Relaxed structures: SrRuO3

In SrRuO3, every Ru atom was replaced by Ta or Pb. Each began in the structure of SrRuO3, and the atoms and the lattice relaxed within its symmetry.

SrRuO3 (I4/mcm), spin-polarized, unstable to distortion according to a learned potential, relaxed in r2SCAN (our DFT code):
{"group": "I4/mcm", "cell": {"a": 5.516, "c": 7.973}, "sites": [["O", "4a", 0, 0, 0.25], ["O", "8h", 0.2056, 0.2944, 0.5], ["Ru", "4c", 0, 0, 0], ["Sr", "4b", 0, 0.5, 0.25]]}

SrRuO3 (I4/mcm), spin-polarized, unstable to distortion according to a learned potential, relaxed in HSE06 (our DFT code):
{"group": "I4/mcm", "cell": {"a": 5.496, "c": 7.911}, "sites": [["O", "4a", 0, 0, 0.25], ["O", "8h", 0.21, 0.29, 0.5], ["Ru", "4c", 0, 0, 0], ["Sr", "4b", 0, 0.5, 0.25]]}

SrRuO3 (I4/mcm), spin-polarized, unstable to distortion according to a learned potential, relaxed in HSE12s (our DFT code):
{"group": "I4/mcm", "cell": {"a": 5.466, "c": 7.886}, "sites": [["O", "4a", 0, 0, 0.25], ["O", "8h", 0.2118, 0.2882, 0.5], ["Ru", "4c", 0, 0, 0], ["Sr", "4b", 0, 0.5, 0.25]]}

SrTaO3 (I4/mcm), relaxed in HSE06 (our DFT code):
{"group": "I4/mcm", "cell": {"a": 5.687, "c": 8.057}, "sites": [["O", "4a", 0, 0, 0.25], ["O", "8h", 0.236, 0.264, 0.5], ["Sr", "4b", 0, 0.5, 0.25], ["Ta", "4c", 0, 0, 0]]}

SrTaO3 (I4/mcm), relaxed in HSE12s (our DFT code):
{"group": "I4/mcm", "cell": {"a": 5.668, "c": 8.027}, "sites": [["O", "4a", 0, 0, 0.25], ["O", "8h", 0.2377, 0.2623, 0.5], ["Sr", "4b", 0, 0.5, 0.25], ["Ta", "4c", 0, 0, 0]]}

SrPbO3 (I4/mcm), unstable to distortion according to a learned potential, relaxed in r2SCAN (our DFT code):
{"group": "I4/mcm", "cell": {"a": 5.854, "c": 8.621}, "sites": [["O", "4a", 0, 0, 0.25], ["O", "8h", 0.1775, 0.3225, 0.5], ["Pb", "4c", 0, 0, 0], ["Sr", "4b", 0, 0.5, 0.25]]}

SrPbO3 (I4/mcm), unstable to distortion according to a learned potential, relaxed in PBEsol (Quantum ESPRESSO):
{"group": "I4/mcm", "cell": {"a": 5.833, "c": 8.617}, "sites": [["O", "4a", 0, 0, 0.25], ["O", "8h", 0.1738, 0.3262, 0.5], ["Pb", "4c", 0, 0, 0], ["Sr", "4b", 0, 0.5, 0.25]]}

SrPbO3 (I4/mcm), unstable to distortion according to a learned potential, relaxed in HSE12s (our DFT code):
{"group": "I4/mcm", "cell": {"a": 5.804, "c": 8.498}, "sites": [["O", "4a", 0, 0, 0.25], ["O", "8h", 0.1814, 0.3186, 0.5], ["Pb", "4c", 0, 0, 0], ["Sr", "4b", 0, 0.5, 0.25]]}

SrPbO3 (I4/mcm), held on the lattice of SrRuO3, relaxed in r2SCAN (our DFT code):
{"group": "I4/mcm", "cell": {"a": 5.516, "c": 7.973}, "sites": [["O", "4a", 0, 0, 0.25], ["O", "8h", 0.1727, 0.3273, 0.5], ["Pb", "4c", 0, 0, 0], ["Sr", "4b", 0, 0.5, 0.25]]}

SrPbO3 (I4/mcm), held on the lattice of SrRuO3, relaxed in PBEsol (Quantum ESPRESSO):
{"group": "I4/mcm", "cell": {"a": 5.481, "c": 7.91}, "sites": [["O", "4a", 0, 0, 0.25], ["O", "8h", 0.1701, 0.3299, 0.5], ["Pb", "4c", 0, 0, 0], ["Sr", "4b", 0, 0.5, 0.25]]}

SrPbO3 (I4/mcm), held on the lattice of SrRuO3, relaxed in HSE06 (our DFT code):
{"group": "I4/mcm", "cell": {"a": 5.496, "c": 7.911}, "sites": [["O", "4a", 0, 0, 0.25], ["O", "8h", 0.1735, 0.3265, 0.5], ["Pb", "4c", 0, 0, 0], ["Sr", "4b", 0, 0.5, 0.25]]}

SrPbO3 (I4/mcm), held on the lattice of SrRuO3, relaxed in HSE12s (our DFT code):
{"group": "I4/mcm", "cell": {"a": 5.465, "c": 7.89}, "sites": [["O", "4a", 0, 0, 0.25], ["O", "8h", 0.1739, 0.3261, 0.5], ["Pb", "4c", 0, 0, 0], ["Sr", "4b", 0, 0.5, 0.25]]}
